Computed properties of InAl4N5 (R3m)

This crystal was built from InGa4N5 (R3m; itself made from GaN by substitution) by replacing Ga by Al.

Method
VASP relaxed the cell in PBE, with PBE PAW potentials (N, Al, In_d), a 520 eV cutoff, Gaussian smearing of 0.02 eV. That geometry also served for LAK (VASP). A copy was also relaxed with the machine-learned potential SevenNet-0.

Computing times, on virtual CPUs of a shared server
Method | k-points | One run
PBE (VASP) | 9×9×9 | 2.6 min on 1 CPU
LAK (VASP) | 9×9×9 | 4.1 min on 4 CPUs
SevenNet-0 | n/a | under 1 s on 1 CPU
One run is the wall time to compute the 10-atom cell from scratch, at fixed geometry with those k-points, plus any analysis of its bands, orbitals and charges, which differs between methods.

Structure
The crystal is trigonal (R3m). Its primitive cell in extended XYZ format, in Å:
10
Lattice="1.5973 2.7666 0 3.1946 0 0 0 1.8444 -13.1868" pbc="T T T"
N 1.597 0.922 -0.553
N 3.195 1.844 -3.046
N 1.597 2.767 -6.213
N 3.195 3.689 -8.697
N 3.195 1.844 -11.219
Al 3.195 1.844 -13.12
Al 1.597 0.922 -2.457
Al 1.597 2.767 -8.082
Al 3.195 3.689 -10.599
In 3.195 1.844 -5.244

Al has 4 N at 1.87 to 1.95 Å; In has 4 N at 2.08 to 2.20 Å.

Properties
Band gap (eV): PBE gives 1.27, LAK gives 1.95
Formation energy (eV/atom): PBE gives −1.013, SevenNet-0 gives −1.059
Volume per atom (Å³): PBE gives 11.65, SevenNet-0 gives 11.68
Bulk modulus (GPa): SevenNet-0 gives 186
Harmonic-mean electron mass (m_e): PBE gives 0.276, LAK gives 0.361
Harmonic-mean hole mass (m_e): PBE gives 0.71, LAK gives 0.80

In PBE the gap is direct; the valence edge is mainly N p; the conduction edge is mainly N s and N p.

Experiment
A sample of this composition has been made, with a cell that fits P63mc (Sakalauskas, 2012).

Stability
At 0 K, SevenNet-0 finds no imaginary vibration in a supercell of 40 atoms.